Crystal record: HfTa4Ir5 (P4/mmm)

The starting structure is a calculated one from the Alexandria database (agm006119608).

How was it computed?
Our DFT code relaxed the cell in r2SCAN, with our DFT code's soft PAW datasets, plane waves to 500 eV, Gaussian smearing of 0.1 eV. That geometry also served for the hybrid HSE06 (our DFT code). A copy was also relaxed with PBEsol (our DFT code) and the machine-learned potential PET-OMat-S.

Computing times, on virtual CPUs of a shared AMD EPYC server
Method | k-points | One run
r2SCAN (our DFT code) | 11×11×2 | 63 s on 1 CPU
r2SCAN (VASP) | 11×11×2 | not given
PBEsol (our DFT code) | 11×11×2 | 44 s on 1 CPU
r2SCAN+SOC (our DFT code) | 11×11×2 | 59 s on 2 CPUs
HSE06 (our DFT code) | 10×10×2 | 30 s on 8 CPUs
HSEsol (our DFT code) | 10×10×2 | 36 s on 8 CPUs
PET-OMat-S | n/a | under 1 s on 1 CPU
One run is the wall time to compute the 10-atom cell from scratch, at fixed geometry with those k-points, plus any analysis of its bands, orbitals and charges, which differs between methods.

HSE06 tends to make a metal's bands too wide and its moments too large, so a GGA is often nearer to measurement. The density of states is a broadened average over interpolated bands, and can be 20% or more from the value at the Fermi level itself.

What does the calculation predict?
Property | r2SCAN | HSE06 | PBEsol | PET-OMat-S
Formation energy (eV/atom) | −0.677 | n/a | −0.616 | −0.633
Volume per atom (Å³) | 16.07 | n/a | 15.84 | 16.38
Bulk modulus (GPa) | n/a | n/a | 283 | 249
Density of states at E_F (states/eV per atom) | 0.73 | 0.60 | 0.75 | n/a
Shear modulus (GPa) | n/a | n/a | 101 | 86
Debye temperature from elasticity (K) | n/a | n/a | 303 | 281
Highest phonon at Γ (cm⁻¹) | n/a | n/a | 178 | 169

It has no band gap in r2SCAN, and the states at the Fermi level are mainly Ta d and Ir d. It has none in HSE06 or HSEsol either.

What is known of its stability?
At 0 K, PBEsol finds no imaginary vibration at the zone centre.

Where are the atoms?
The crystal is tetragonal (P4/mmm). Its primitive cell in fractional coordinates:
a, b, c = 2.9, 2.9, 19.112 Å; α, β, γ = 90°, 90°, 90°
Hf 0 0 0
Ta 0 0 0.2006
Ta 0 0 0.7994
Ta 0 0 0.4002
Ta 0 0 0.5998
Ir 0.5 0.5 0.5
Ir 0.5 0.5 0.1026
Ir 0.5 0.5 0.8974
Ir 0.5 0.5 0.3003
Ir 0.5 0.5 0.6997